Relaxed structures: RuCo3Al4

One point defect at a time was put into RuCo3Al4: Co-on-Al antisite (14-fold site); Co-on-Al antisite (8-fold site). The perfect cell has 32 atoms. Its lattice was held, and the atoms relaxed.

A neutral Co-on-Al antisite (14-fold site) in RuCo3Al4 (P4/mmm), 32-atom cell, spin-polarized, relaxed in PBEsol (VASP):
{"group": "I4mm", "cell": {"a": 5.737, "c": 22.912}, "sites": [["Al", "2a", 0, 0, 0.0664], ["Al", "2a", 0, 0, 0.189], ["Al", "2a", 0, 0, 0.3132], ["Al", "2a", 0, 0, 0.5664], ["Al", "2a", 0, 0, 0.6889], ["Al", "2a", 0, 0, 0.8115], ["Al", "2a", 0, 0, 0.934], ["Al", "4b", 0, 0.5, 0.0659], ["Al", "4b", 0, 0.5, 0.1888], ["Al", "4b", 0, 0.5, 0.3115], ["Al", "4b", 0, 0.5, 0.4329], ["Co", "2a", 0, 0, 0.4339], ["Co", "8c", 0.2494, 0.2494, 0.372], ["Co", "8c", 0.2496, 0.2496, 0.2502], ["Co", "8c", 0.2498, 0.2498, 0.1285], ["Ru", "8c", 0.2476, 0.2476, 0.499]]}

A neutral Co-on-Al antisite (8-fold site) in RuCo3Al4 (P4/mmm), 32-atom cell, spin-polarized, relaxed in PBEsol (VASP):
{"group": "I4mm", "cell": {"a": 5.737, "c": 22.912}, "sites": [["Al", "2a", 0, 0, 0.0678], ["Al", "2a", 0, 0, 0.3096], ["Al", "2a", 0, 0, 0.4337], ["Al", "2a", 0, 0, 0.5667], ["Al", "2a", 0, 0, 0.6888], ["Al", "2a", 0, 0, 0.8108], ["Al", "2a", 0, 0, 0.9335], ["Al", "4b", 0, 0.5, 0.0666], ["Al", "4b", 0, 0.5, 0.1889], ["Al", "4b", 0, 0.5, 0.3109], ["Al", "4b", 0, 0.5, 0.4337], ["Co", "2a", 0, 0, 0.1888], ["Co", "8c", 0.2484, 0.2484, 0.1294], ["Co", "8c", 0.2488, 0.2488, 0.2493], ["Co", "8c", 0.2497, 0.2497, 0.3712], ["Ru", "8c", 0.2497, 0.2497, 0.0002]]}
